Computed properties of Ba2RuNbO6 (Pmmm)

This crystal was built from Ba2BiNbO6 (Pmm2; itself made from PbTiO3 by substitution) by replacing Bi by Ru.

How was it computed?
The geometry is from PBEsol (VASP, 520 eV cutoff) under symmetry constraints. Single-point runs followed with r2SCAN (VASP). Values from the machine-learned potential SevenNet-0 follow a separate relaxation.

Computing times, on virtual CPUs of a shared server
Method | k-points | One run
PBEsol (VASP) | 8×4×6 | 4.3 min on 8 CPUs
r2SCAN (VASP) | 8×4×6 | 9.2 min on 6 CPUs
SevenNet-0 | n/a | under 1 s on 1 CPU
One run is the wall time to compute the 10-atom cell from scratch, at fixed geometry with those k-points, plus any analysis of its bands, orbitals and charges, which differs between methods.

The cell's proportions changed by 30% as it relaxed. The relaxed crystal lies within 0.1 Å of the higher symmetry P4/mmm. In a test of crystals so near a higher symmetry, about one in twenty had stopped over 1 meV per atom short of its minimum. The density of states is a broadened average over interpolated bands, and can be 20% or more from the value at the Fermi level itself. PBEsol often misses the gap of magnetic compounds like this one. The spins were started parallel, and another order may lie lower.

What does the calculation predict?
Property | PBEsol | SevenNet-0 | r2SCAN
Formation energy (eV/atom) | −2.536 | −2.361 | n/a
Spin moment per atom (μB) | 0.10 | n/a | 0.12
Volume per atom (Å³) | 13.07 | 13.95 | n/a
Bulk modulus (GPa) | n/a | 146 | n/a
Density of states at E_F (states/eV per atom) | 0.33 | n/a | 0.19

It has no band gap in PBEsol, and the states at the Fermi level are mainly Ru d. With 10×5×8 k-points in place of 8×4×6, PBEsol gives a density of states at E_F of 0.30 states/eV per atom.

What is known of its stability?
At 0 K, SevenNet-0 finds no imaginary vibration in a supercell of 40 atoms.

Where are the atoms?
The crystal is orthorhombic (Pmmm). Its primitive cell in extended XYZ format, in Å:
10
Lattice="4.0325 0 0 0 7.9894 0 0 0 4.0559" pbc="T T T"
O 2.016 6.032 1.874
O 0 0 1.874
O 2.016 0 3.902
O 2.016 1.957 1.874
O 0 3.995 1.874
O 2.016 3.995 3.902
Nb 2.016 0 1.874
Ba 0 5.861 3.902
Ba 0 2.129 3.902
Ru 2.016 3.995 1.874